Orthorhombic Sc3Pt from first principles

Sc3Pt was derived from Sc3Ni (Cmcm) by replacing Ni by Pt.

VASP relaxed the cell in r2SCAN, with PBE PAW potentials (Sc_sv, Pt), a 500 eV cutoff, Gaussian smearing of 0.1 eV. A copy was also relaxed with PBEsol (VASP) and the machine-learned potential PET-OMat-S.

Computing times, on virtual CPUs of a shared AMD EPYC server
Method | k-points | One run
r2SCAN (VASP) | 12×12×4 | not given
r2SCAN (GPAW) | 12×12×4 | 80 min on 8 CPUs
PBEsol (VASP) | 12×12×4 | not given
rMS-RPBEl (VASP) | 12×12×4 | not given
PET-OMat-S | n/a | under 1 s on 1 CPU
One run is the wall time to compute the 8-atom cell from scratch, at fixed geometry with those k-points, plus any analysis of its bands, orbitals and charges, which differs between methods.

The density of states is a broadened average over interpolated bands, and can be 20% or more from the value at the Fermi level itself.

The crystal is orthorhombic (Cmcm). Its primitive cell in extended XYZ format, in Å:
8
Lattice="-4.9537 -3.3157 0 5.9606 -0.0585 0 0 0 8.7552" pbc="T T T"
Sc -4.268 -3.111 2.189
Sc 5.275 -0.263 6.566
Sc -0.984 -2.131 0.561
Sc 1.991 -1.243 8.194
Sc 1.991 -1.243 4.939
Sc -0.984 -2.131 3.817
Pt 3.198 -0.883 2.189
Pt -2.191 -2.491 6.566

Formation energy (eV/atom): r2SCAN gives −0.749, PBEsol gives −0.664, PET-OMat-S gives −0.678
Volume per atom (Å³): r2SCAN gives 21.95, PBEsol gives 20.96, PET-OMat-S gives 21.87
Bulk modulus (GPa): PET-OMat-S gives 71
Density of states at E_F (states/eV per atom): r2SCAN gives 1.30, PBEsol gives 1.47

It has no band gap in r2SCAN, and the states at the Fermi level are mainly Sc d.

At 0 K, PET-OMat-S finds no imaginary vibration in a supercell of 64 atoms.